Orthorhombic Cd2GaTaAs4 from first principles

The starting structure is that of CdSnAs2 (P-4m2), with Sn replaced by equal parts of Ga and Ta in one ordered arrangement.

How was it computed?
Our DFT code relaxed the cell in PBEsol, with our DFT code's soft PAW datasets, plane waves to 420 eV, Gaussian smearing of 0.02 eV. That geometry also served for the hybrid PBE0 (VASP). A copy was also relaxed with the machine-learned potential PET-OMat-S.

Computing times, on virtual CPUs of a shared Intel Xeon (Granite Rapids) server
Method | k-points | One run
PBEsol (our DFT code) | 6×3×4 | 88 s on 1 CPU
r2SCAN (our DFT code) | 6×3×4 | 60 s on 1 CPU
PBE0 (VASP) | 4×2×2 | not given
PET-OMat-S | n/a | under 1 s on 1 CPU
One run is the wall time to compute the 8-atom cell from scratch, at fixed geometry with those k-points, plus any analysis of its bands, orbitals and charges, which differs between methods.

What does the calculation predict?
Property | Method and value
Band gap (eV) | PBEsol gives 0.00, PBE0 gives 1.13
Formation energy (eV/atom) | PBEsol gives 0.028, PET-OMat-S gives −0.041
Volume per atom (Å³) | PBEsol gives 25.53, PET-OMat-S gives 26.98
Bulk modulus (GPa) | PBEsol gives 61, PET-OMat-S gives 52
Shear modulus (GPa) | PET-OMat-S gives 14
Debye temperature from elasticity (K) | PET-OMat-S gives 170

It has no band gap in PBEsol.

What is known of its stability?
At 0 K, PBEsol finds no imaginary vibration at the zone centre, though local-orbital rev-vdW-DF2 in the program CP2K finds it unstable, with imaginary vibration at the zone centre (down to 149i cm⁻¹). In PBEsol it is unstable against its elements.

Where are the atoms?
{"space_group": "Pmm2 (No. 25)", "abc_angstrom": [4.083, 8.308, 6.022], "angles": [90, 90, 90], "sites": [["Ga", "1d", 0.5, 0.5, 0.4898], ["As", "2h", 0.5, 0.2496, 0.7263], ["As", "1a", 0, 0, 0.2731], ["As", "1b", 0, 0.5, 0.2691], ["Cd", "2g", 0, 0.2572, 0.0029], ["Ta", "1c", 0.5, 0, 0.5096]]}